Relaxed structures: Ta4NbC4

In Ta4NbC4, one C atom in 16 was replaced by B, N or S. All runs used one cell of 36 atoms, in which the atoms and the lattice relaxed.

Ta4NbC4 (I4/m), relaxed in r2SCAN+rVV10:
{"group": "I4/m", "cell": {"a": 6.978, "c": 4.465}, "sites": [["C", "8h", 0.0985, 0.6978, 0], ["Nb", "2a", 0, 0, 0], ["Ta", "8h", 0.1078, 0.693, 0.5]]}

B substituting for C in Ta4NbC4 (I4/m), 1 in 16, relaxed in r2SCAN:
36
Lattice="-0.005 -7.0031 4.4847 -7.0076 -0.005 4.4847 -7.0076 -0.005 -4.4847" pbc="T T T"
Ta -7.771 -2.164 -2.238
Ta -4.846 -0.77 -2.247
Nb -7.014 -7.005 0
C -6.33 -4.892 0
Ta -8.354 -4.265 0
Ta -5.658 -2.751 0
C -7.697 -2.125 0
Ta -9.756 -1.374 0
Ta -2.738 -1.348 0
C -11.906 -0.7 0
C -4.889 -0.695 0
Nb -6.978 -0.016 0
Ta -9.181 -6.239 2.23
C -11.211 -5.623 2.238
C -4.203 -5.618 2.247
Ta -6.249 -4.851 2.245
C -8.399 -4.191 2.237
C -1.391 -4.186 2.248
Nb -3.511 -3.504 2.229
C -12.63 -2.822 2.24
C -5.622 -2.817 2.245
Ta -7.771 -2.164 2.238
C -9.821 -1.396 2.243
C -2.814 -1.391 2.241
Ta -4.846 -0.77 2.247
Nb -10.519 -3.509 2.256
B -9.116 -6.321 4.485
C -2.124 -6.313 4.485
Ta -11.296 -5.666 4.485
Ta -4.275 -5.662 4.485
C -6.316 -4.889 4.485
Ta -8.345 -4.249 4.485
Ta -5.663 -2.742 4.485
C -7.692 -2.112 4.485
Ta -9.181 -6.239 6.739
Ta -6.249 -4.851 6.724

B substituting for C in Ta4NbC4 (I4/m), 1 in 16, relaxed in PBEsol:
36
Lattice="-0.004 -6.9648 4.4583 -6.97 -0.004 4.4583 -6.97 -0.004 -4.4583" pbc="T T T"
Ta -7.724 -2.146 -2.225
Ta -4.823 -0.76 -2.234
C -6.295 -4.867 0
Ta -8.312 -4.236 0
Ta -5.624 -2.738 0
C -7.655 -2.108 0
Ta -9.709 -1.374 0
Ta -2.729 -1.345 0
C -11.844 -0.694 0
C -4.865 -0.691 0
Nb -6.938 -0.016 0
Ta -9.126 -6.209 2.211
C -11.149 -5.588 2.226
C -4.179 -5.584 2.233
Ta -6.22 -4.827 2.233
C -8.356 -4.168 2.225
C -1.386 -4.164 2.233
Nb -10.461 -3.489 2.243
Nb -3.491 -3.485 2.215
C -12.559 -2.805 2.226
C -5.589 -2.801 2.232
Ta -7.724 -2.146 2.225
C -9.768 -1.389 2.23
C -2.798 -1.385 2.229
Ta -4.823 -0.76 2.234
Nb -0.005 -6.962 4.458
B -9.065 -6.287 4.458
C -2.109 -6.278 4.458
Ta -11.234 -5.628 4.458
Ta -4.247 -5.627 4.458
C -6.283 -4.864 4.458
Ta -8.303 -4.216 4.458
Ta -5.628 -2.732 4.458
C -7.65 -2.097 4.458
Ta -9.126 -6.209 6.705
Ta -6.22 -4.827 6.684

B substituting for C in Ta4NbC4 (I4/m), 1 in 16, relaxed in r2SCAN+rVV10:
36
Lattice="-0.0048 -6.9874 4.4761 -6.9918 -0.0048 4.4761 -6.9918 -0.0048 -4.4761" pbc="T T T"
Ta -7.75 -2.154 -2.234
Ta -4.839 -0.764 -2.242
Nb -6.998 -6.989 0
C -6.316 -4.881 0
Ta -8.34 -4.252 0
Ta -5.64 -2.748 0
C -7.679 -2.121 0
Ta -9.737 -1.375 0
Ta -2.736 -1.349 0
C -11.879 -0.698 0
C -4.878 -0.693 0
Nb -6.962 -0.016 0
Ta -9.155 -6.229 2.225
C -11.185 -5.611 2.233
C -4.193 -5.606 2.243
Ta -6.238 -4.845 2.241
C -8.379 -4.181 2.233
C -1.387 -4.176 2.243
Nb -3.503 -3.497 2.225
C -12.602 -2.817 2.235
C -5.61 -2.812 2.241
Ta -7.75 -2.154 2.234
C -9.8 -1.392 2.239
C -2.808 -1.388 2.237
Ta -4.84 -0.764 2.242
Nb -10.495 -3.502 2.251
B -9.096 -6.308 4.476
C -2.12 -6.299 4.476
Ta -11.267 -5.648 4.476
Ta -4.262 -5.645 4.476
C -6.303 -4.877 4.476
Ta -8.33 -4.236 4.476
Ta -5.646 -2.739 4.476
C -7.674 -2.108 4.476
Ta -9.155 -6.229 6.727
Ta -6.238 -4.845 6.711

N substituting for C in Ta4NbC4 (I4/m), 1 in 16, relaxed in r2SCAN:
36
Lattice="0.0002 -6.9861 4.4669 -6.9872 0.0002 4.4669 -6.9872 0.0002 -4.4669" pbc="T T T"
Ta -7.742 -2.143 -2.232
Ta -4.838 -0.75 -2.234
C -6.287 -4.877 0
Ta -8.325 -4.242 0
Ta -5.647 -2.73 0
C -7.678 -2.107 0
Ta -9.739 -1.375 0
Ta -2.751 -1.354 0
C -11.86 -0.688 0
C -4.885 -0.685 0
Ta -9.125 -6.242 2.208
C -11.164 -5.603 2.238
C -4.176 -5.604 2.228
Ta -6.233 -4.837 2.237
C -8.369 -4.189 2.239
C -1.382 -4.189 2.228
Nb -10.474 -3.49 2.228
Nb -3.486 -3.49 2.239
C -12.592 -2.801 2.236
C -5.605 -2.801 2.231
Ta -7.742 -2.143 2.232
C -9.789 -1.375 2.233
C -2.802 -1.375 2.234
Ta -4.838 -0.75 2.234
Nb -7.002 -6.983 4.467
N -9.119 -6.296 4.467
C -2.112 -6.296 4.467
Ta -11.243 -5.637 4.467
Ta -4.247 -5.642 4.467
C -6.301 -4.876 4.467
Ta -8.327 -4.223 4.467
Ta -5.633 -2.743 4.467
C -7.68 -2.121 4.467
Nb -6.987 -0.011 4.467
Ta -9.125 -6.242 6.726
Ta -6.233 -4.837 6.697

N substituting for C in Ta4NbC4 (I4/m), 1 in 16, relaxed in PBEsol:
36
Lattice="0 -6.9493 4.4424 -6.95 0 4.4424 -6.95 0 -4.4424" pbc="T T T"
Ta -7.698 -2.131 -2.221
Ta -4.815 -0.745 -2.221
C -6.255 -4.855 0
Ta -8.285 -4.219 0
Ta -5.614 -2.72 0
C -7.637 -2.093 0
Ta -9.685 -1.358 0
Ta -2.736 -1.346 0
C -11.801 -0.685 0
C -4.861 -0.682 0
Ta -9.076 -6.21 2.202
C -11.105 -5.571 2.225
C -4.155 -5.571 2.217
Ta -6.202 -4.814 2.223
C -8.328 -4.165 2.225
C -1.378 -4.165 2.217
Nb -10.419 -3.472 2.215
Nb -3.469 -3.472 2.227
C -12.521 -2.787 2.223
C -5.571 -2.787 2.219
Ta -7.698 -2.131 2.221
C -9.738 -1.374 2.221
C -2.788 -1.374 2.221
Ta -4.815 -0.745 2.221
Nb -6.963 -6.946 4.442
N -9.062 -6.263 4.442
C -2.096 -6.263 4.442
Ta -11.178 -5.607 4.442
Ta -4.222 -5.61 4.442
C -6.266 -4.853 4.442
Ta -8.286 -4.205 4.442
Ta -5.603 -2.73 4.442
C -7.639 -2.105 4.442
Nb -6.95 -0.009 4.442
Ta -9.076 -6.21 6.683
Ta -6.202 -4.814 6.661

N substituting for C in Ta4NbC4 (I4/m), 1 in 16, relaxed in r2SCAN+rVV10:
36
Lattice="0.0004 -6.9715 4.4576 -6.972 0.0004 4.4576 -6.972 0.0004 -4.4576" pbc="T T T"
Ta -7.722 -2.135 -2.227
Ta -4.832 -0.745 -2.229
C -6.274 -4.866 0
Ta -8.312 -4.229 0
Ta -5.63 -2.727 0
C -7.66 -2.102 0
Ta -9.721 -1.377 0
Ta -2.748 -1.355 0
C -11.834 -0.685 0
C -4.874 -0.683 0
Ta -9.101 -6.232 2.205
C -11.139 -5.592 2.234
C -4.167 -5.592 2.224
Ta -6.223 -4.831 2.232
C -8.35 -4.179 2.234
C -1.378 -4.179 2.223
Nb -10.451 -3.482 2.223
Nb -3.479 -3.483 2.235
C -12.565 -2.795 2.231
C -5.593 -2.796 2.227
Ta -7.722 -2.135 2.227
C -9.769 -1.371 2.228
C -2.797 -1.371 2.229
Ta -4.832 -0.745 2.229
Nb -6.987 -6.968 4.458
N -9.099 -6.283 4.458
C -2.107 -6.283 4.458
Ta -11.214 -5.621 4.458
Ta -4.234 -5.626 4.458
C -6.288 -4.865 4.458
Ta -8.313 -4.21 4.458
Ta -5.617 -2.74 4.458
C -7.662 -2.116 4.458
Nb -6.972 -0.01 4.458
Ta -9.101 -6.232 6.711
Ta -6.223 -4.831 6.683

S substituting for C in Ta4NbC4 (I4/m), 1 in 16, relaxed in r2SCAN:
36
Lattice="-0.0001 -7.0261 4.4986 -7.0783 0 4.4986 -7.0783 0 -4.4986" pbc="T T T"
Ta -4.879 -0.762 -2.265
Ta -7.852 -2.151 -2.239
C -6.389 -4.892 0
Ta -8.414 -4.252 0
Ta -5.729 -2.743 0
C -7.775 -2.109 0
Ta -9.998 -1.727 0
Ta -2.796 -1.365 0
C -12.027 -0.697 0
C -4.898 -0.707 0
Nb -6.926 -0.023 0
Ta -9.293 -6.229 2.096
C -11.332 -5.623 2.249
C -1.392 -4.204 2.232
Nb -3.535 -3.492 2.243
C -5.686 -2.811 2.239
Ta -7.852 -2.151 2.239
C -9.904 -1.36 2.24
C -4.253 -5.623 2.25
Ta -6.303 -4.846 2.265
C -8.47 -4.204 2.267
Nb -10.613 -3.492 2.256
C -12.764 -2.811 2.259
C -2.826 -1.36 2.258
Ta -4.879 -0.762 2.265
S -9.206 -6.451 4.499
C -2.137 -6.326 4.499
Ta -11.507 -5.652 4.499
Ta -4.316 -5.661 4.499
C -6.36 -4.896 4.499
Ta -8.35 -4.135 4.499
Ta -5.707 -2.752 4.499
C -7.778 -2.084 4.499
Nb -7.079 -0.016 4.499
Ta -6.303 -4.846 6.732
Ta -9.293 -6.229 6.901

S substituting for C in Ta4NbC4 (I4/m), 1 in 16, relaxed in PBEsol:
36
Lattice="0 -6.9875 4.4732 -7.0351 0.0001 4.4732 -7.0351 0.0001 -4.4732" pbc="T T T"
Ta -7.799 -2.136 -2.229
Ta -4.853 -0.754 -2.247
C -6.352 -4.868 0
Ta -8.369 -4.229 0
Ta -5.693 -2.73 0
C -7.73 -2.098 0
Ta -9.928 -1.693 0
Ta -2.773 -1.354 0
C -11.956 -0.695 0
C -4.869 -0.701 0
Nb -6.892 -0.023 0
Ta -9.229 -6.199 2.094
C -11.262 -5.589 2.235
C -4.227 -5.59 2.238
Ta -6.271 -4.822 2.249
C -1.389 -4.178 2.222
Nb -10.55 -3.477 2.245
Nb -3.515 -3.477 2.228
C -12.681 -2.795 2.245
C -5.646 -2.795 2.228
Ta -7.799 -2.136 2.229
C -9.846 -1.361 2.23
C -2.811 -1.361 2.244
Ta -4.853 -0.754 2.247
C -8.424 -4.178 2.251
S -9.149 -6.417 4.473
C -2.119 -6.291 4.473
Ta -11.426 -5.62 4.473
Ta -4.284 -5.627 4.473
C -6.32 -4.872 4.473
Ta -8.309 -4.121 4.473
Ta -5.674 -2.739 4.473
C -7.729 -2.071 4.473
Nb -7.035 -0.009 4.473
Ta -6.271 -4.822 6.697
Ta -9.229 -6.199 6.852

S substituting for C in Ta4NbC4 (I4/m), 1 in 16, relaxed in r2SCAN+rVV10:
36
Lattice="0.0006 -7.0103 4.4898 -7.0618 0.0006 4.4898 -7.0618 0.0006 -4.4898" pbc="T T T"
Ta -4.872 -0.756 -2.26
Ta -7.83 -2.142 -2.235
C -6.374 -4.88 0
Ta -8.398 -4.24 0
Ta -5.711 -2.74 0
C -7.756 -2.103 0
Ta -9.977 -1.722 0
Ta -2.792 -1.366 0
C -11.997 -0.693 0
C -4.886 -0.703 0
Nb -6.91 -0.022 0
Ta -9.265 -6.218 2.094
C -11.304 -5.61 2.244
C -4.242 -5.611 2.246
C -1.388 -4.194 2.228
Nb -3.527 -3.485 2.236
C -5.674 -2.805 2.235
Ta -7.83 -2.142 2.235
C -9.882 -1.356 2.235
Ta -6.292 -4.839 2.26
C -8.45 -4.193 2.262
Nb -10.589 -3.485 2.254
C -12.735 -2.804 2.255
C -2.82 -1.357 2.255
Ta -4.872 -0.756 2.26
S -9.185 -6.438 4.49
C -2.131 -6.313 4.49
Ta -11.473 -5.63 4.49
Ta -4.301 -5.642 4.49
C -6.346 -4.885 4.49
Ta -8.338 -4.125 4.49
Ta -5.692 -2.749 4.49
C -7.759 -2.079 4.49
Nb -7.062 -0.013 4.49
Ta -6.292 -4.839 6.719
Ta -9.265 -6.218 6.886
